Computed properties of Sr2SH2 (I4/mmm)

This crystal was built from Sr2TeH2 (I4/mmm) by replacing Te by S.

r2SCAN: meta-GGA DFT (our DFT code), gave the structure
HSE06: hybrid DFT (VASP), at the r2SCAN geometry
PBEsol: plane-wave DFT (VASP), relaxed for itself
RPA@r2SCAN: random-phase approximation (VASP), at the r2SCAN geometry

Computing times, on virtual CPUs of a shared AMD EPYC server
Method | k-points | One run
r2SCAN (our DFT code) | 6×6×6 | 12 s on 1 CPU
PBEsol (VASP) | 6×6×6 | not given
LMBJ (VASP) | 6×6×6 | not given
MS2 (VASP) | 6×6×6 | not given
B1WC (VASP) | 3×3×3 | not given
HSE06 (VASP) | 3×3×3 | not given
RPA@r2SCAN (VASP) | n/a | not given
One run is the wall time to compute the 5-atom cell from scratch, at fixed geometry with those k-points, plus any analysis of its bands, orbitals and charges, which differs between methods. The RPA's time for a cell covers about twenty starts of its program, on the primitive cell and several k-meshes, which count as one run.

The formation energy's elemental references include the S8 molecule. The RPA's numerical error is about 5 meV per atom in a crystal with a clear gap and 15 in one without, or at times three times that, so it doesn't resolve smaller differences.

Property | Method and value
Band gap (eV) | r2SCAN gives 3.06, HSE06 gives 3.62, PBEsol gives 2.50
Formation energy (eV/atom) | r2SCAN gives −1.314, PBEsol gives −1.157, RPA@r2SCAN gives −1.331
Volume per atom (Å³) | r2SCAN gives 18.96, PBEsol gives 18.33
Mean static permittivity | r2SCAN gives 12.5, PBEsol gives 12.7
Bulk modulus (GPa) | PBEsol gives 47
Harmonic-mean electron mass (m_e) | r2SCAN gives 0.498, PBEsol gives 0.454
Long-wavelength refractive index | r2SCAN gives 2.07, PBEsol gives 2.20
Shear modulus (GPa) | PBEsol gives 24
Debye temperature from elasticity (K) | PBEsol gives 315

In r2SCAN the gap is indirect; the valence edge is mainly S p; the conduction edge is mainly Sr d. The cohesive energies that follow leave out zero-point motion and spin-orbit coupling. Auxiliary-field quantum Monte Carlo (AFQMC, in our DFT code with VASP) gives a cohesive energy of 3.50 ± 0.05 eV/atom at the r2SCAN geometry, while PBEsol gives 3.48, r2SCAN gives 3.54, Hartree-Fock gives 2.56 and the RPA on Hartree-Fock's orbitals gives 3.35.

At 0 K, r2SCAN finds no imaginary vibration at the zone centre.

The crystal is tetragonal (I4/mmm). Its primitive cell in POSCAR format:
Sr2SH2
1.0
-3.8547 0 0
0 3.8547 0
1.9274 -1.9274 -6.3807
H Sr S
2 2 1
Direct
0.75 0.25 0.5
0.25 0.75 0.5
0.6343 0.6343 0.2685
0.3657 0.3657 0.7315
0 0 0

Sr has 4 H at 2.43 and 4 S at 3.22 Å.